Relaxed structures: HfSi5N8

One point defect at a time was put into HfSi5N8: N vacancy (next to 3 Si); N interstitial. The perfect cell has 28 atoms. Its lattice was held, and the atoms relaxed.

A neutral N interstitial in HfSi5N8 (I-4), 28-atom cell, spin-polarized, relaxed in PBEsol (VASP):
29
Lattice="0 0 -6.5845 0 6.673 0 6.673 0 0" pbc="T T T"
N 1.547 3.147 -6.088
N 4.829 3.577 -6.027
Si 2.403 1.723 -5.872
Si 4.004 5.056 -5.762
N 1.377 0.284 -5.614
N 5.216 6.373 -5.602
Hf 6.555 3.341 -5.047
N 3.145 2.182 -4.349
N 3.053 5.027 -4.218
Si 1.546 5.986 -4.133
Si 5.251 0.492 -4.046
N 6.389 1.764 -3.851
N 0.28 4.858 -3.837
N 3.762 1.24 -3.652
Si 3.182 3.558 -3.24
N 1.545 0.276 -2.705
N 5.179 6.295 -2.61
Si 0.691 1.723 -2.42
Si 5.97 4.871 -2.401
N 4.733 3.568 -2.318
N 1.784 3.165 -2.241
Hf 3.365 0.049 -1.862
N 6.348 1.558 -0.946
Si 4.848 2.565 -0.85
N 0.195 5.121 -0.905
Si 1.668 4.187 -0.816
N 3.008 5.198 -0.561
N 3.527 1.527 -0.543
Si 6.612 0.002 -0.056
